Relaxed structures: Ru3Ir5

Biaxial strain was applied to Ru3Ir5 in the (001) plane. Positive strain is tensile. Indices refer to the conventional cell of the ordered crystal (Amm2). On the hexagonal axes of the simpler crystal in which Ru and Ir aren't told apart, (001) is of the type {10-10}. The atoms and the rest of the lattice relaxed, so that the only stress is the imposed one.

Ru3Ir5 (Amm2), -1.2% biaxial strain in the (001) plane, relaxed in r2SCAN (VASP):
{"group": "Amm2", "cell": {"a": 4.295, "b": 5.391, "c": 9.544}, "sites": [["Ir", "2b", 0.5, 0, 0.3324], ["Ir", "4d", 0, 0.249, 0.9167], ["Ir", "4e", 0.5, 0.2497, 0.5836], ["Ru", "2a", 0, 0, 0.1669], ["Ru", "2a", 0, 0, 0.6674], ["Ru", "2b", 0.5, 0, 0.8325]]}

Ru3Ir5 (Amm2), -1.2% biaxial strain in the (001) plane, relaxed in PBEsol (Quantum ESPRESSO):
{"group": "Amm2", "cell": {"a": 4.272, "b": 5.359, "c": 9.484}, "sites": [["Ir", "2b", 0.5, 0, 0.3323], ["Ir", "4d", 0, 0.2489, 0.9168], ["Ir", "4e", 0.5, 0.2497, 0.5836], ["Ru", "2a", 0, 0, 0.1669], ["Ru", "2a", 0, 0, 0.6675], ["Ru", "2b", 0.5, 0, 0.8324]]}

Ru3Ir5 (Amm2), +1.2% biaxial strain in the (001) plane, relaxed in r2SCAN (VASP):
{"group": "Amm2", "cell": {"a": 4.399, "b": 5.522, "c": 9.382}, "sites": [["Ir", "2a", 0, 0, 0.3329], ["Ir", "4d", 0, 0.2496, 0.5838], ["Ir", "4e", 0.5, 0.2491, 0.9164], ["Ru", "2a", 0, 0, 0.833], ["Ru", "2b", 0.5, 0, 0.1666], ["Ru", "2b", 0.5, 0, 0.667]]}

Ru3Ir5 (Amm2), +1.2% biaxial strain in the (001) plane, relaxed in PBEsol (Quantum ESPRESSO):
{"group": "Amm2", "cell": {"a": 4.376, "b": 5.489, "c": 9.325}, "sites": [["Ir", "2a", 0, 0, 0.333], ["Ir", "4d", 0, 0.2496, 0.5839], ["Ir", "4e", 0.5, 0.249, 0.9164], ["Ru", "2a", 0, 0, 0.833], ["Ru", "2b", 0.5, 0, 0.1665], ["Ru", "2b", 0.5, 0, 0.667]]}

Ru3Ir5 (Amm2), +2.4% biaxial strain in the (001) plane, relaxed in r2SCAN (VASP):
{"group": "Amm2", "cell": {"a": 4.452, "b": 5.588, "c": 9.31}, "sites": [["Ir", "2a", 0, 0, 0.3331], ["Ir", "4d", 0, 0.2495, 0.5839], ["Ir", "4e", 0.5, 0.2492, 0.9163], ["Ru", "2a", 0, 0, 0.8332], ["Ru", "2b", 0.5, 0, 0.1665], ["Ru", "2b", 0.5, 0, 0.6668]]}

Ru3Ir5 (Amm2), +2.4% biaxial strain in the (001) plane, relaxed in PBEsol (Quantum ESPRESSO):
{"group": "Amm2", "cell": {"a": 4.428, "b": 5.554, "c": 9.254}, "sites": [["Ir", "2a", 0, 0, 0.3332], ["Ir", "4d", 0, 0.2495, 0.584], ["Ir", "4e", 0.5, 0.249, 0.9162], ["Ru", "2a", 0, 0, 0.8333], ["Ru", "2b", 0.5, 0, 0.1664], ["Ru", "2b", 0.5, 0, 0.6667]]}

Ru3Ir5 (Amm2), +2.4% biaxial strain in the (001) plane, other dimensions held, relaxed in r2SCAN (VASP):
{"group": "Amm2", "cell": {"a": 4.452, "b": 5.588, "c": 9.46}, "sites": [["Ir", "2a", 0, 0, 0.3329], ["Ir", "4d", 0, 0.2495, 0.5837], ["Ir", "4e", 0.5, 0.2492, 0.9165], ["Ru", "2a", 0, 0, 0.833], ["Ru", "2b", 0.5, 0, 0.1666], ["Ru", "2b", 0.5, 0, 0.667]]}

Ru3Ir5 (Amm2), +2.4% biaxial strain in the (001) plane, other dimensions held, relaxed in PBEsol (Quantum ESPRESSO):
{"group": "Amm2", "cell": {"a": 4.428, "b": 5.554, "c": 9.401}, "sites": [["Ir", "2a", 0, 0, 0.333], ["Ir", "4d", 0, 0.2495, 0.5838], ["Ir", "4e", 0.5, 0.2491, 0.9164], ["Ru", "2a", 0, 0, 0.833], ["Ru", "2b", 0.5, 0, 0.1665], ["Ru", "2b", 0.5, 0, 0.6669]]}
